Computed properties of TaTiIr2Rh2Zn2 (P-4m2)

This crystal was modelled from TaIrRhZn (I-4m2) by making a 1 + 1 superlattice of Ta and Ti (001) planes.

VASP relaxed the cell in r2SCAN, with PBE PAW potentials (Ti_sv, Zn, Rh_pv, Ta_pv, Ir), a 450 eV cutoff, Gaussian smearing of 0.1 eV. A copy was also relaxed with PBEsol (Quantum ESPRESSO) and the machine-learned potential PET-OMat-S.

Computing times, on virtual CPUs of a shared Intel Xeon server
Method | k-points | One run
r2SCAN (VASP) | 9×9×5 | not given
r2SCAN (GPAW) | 9×9×5 | 3.6 min on 8 CPUs
PBEsol (Quantum ESPRESSO) | 9×9×5 | not given
OFR2 (VASP) | 9×9×5 | not given
SCAN (VASP) | 9×9×5 | not given
PET-OMat-S | n/a | under 1 s on 1 CPU
One run is the wall time to compute the 8-atom cell from scratch, at fixed geometry with those k-points, plus any analysis of its bands, orbitals and charges, which differs between methods.

The density of states is a broadened average over interpolated bands, and can be 20% or more from the value at the Fermi level itself. A review of the runs doubts the density of states, as the average over energy may be far from the value at the Fermi level itself, and can even change the other way.

The crystal is tetragonal (P-4m2). Its primitive cell in JSON:
{"lattice_angstrom": [[0.0, -4.1875, 0.0], [-4.1875, 0.0, 0.0], [0.0, 0.0, -6.5757]], "species": ["Zn", "Zn", "Rh", "Rh", "Ti", "Ta", "Ir", "Ir"], "fractional": [[0.5, 0.5, 0.0], [0.0, 0.0, 0.5], [0.0, 0.5, 0.7542], [0.5, 0.0, 0.2458], [0.0, 0.0, 0.0], [0.5, 0.5, 0.5], [0.5, 0.0, 0.7521], [0.0, 0.5, 0.2479]]}

At 0 K, PET-OMat-S finds no imaginary vibration in a supercell of 64 atoms.

Property | Method and value
Formation energy (eV/atom) | r2SCAN gives −0.732, PBEsol gives −0.647, PET-OMat-S gives −0.650
Volume per atom (Å³) | r2SCAN gives 14.41, PBEsol gives 14.15, PET-OMat-S gives 14.70
Bulk modulus (GPa) | PET-OMat-S gives 214
Density of states within 0.4 eV of E_F (states/eV per atom) | r2SCAN gives 0.29, PBEsol gives 0.30

It has no band gap in r2SCAN.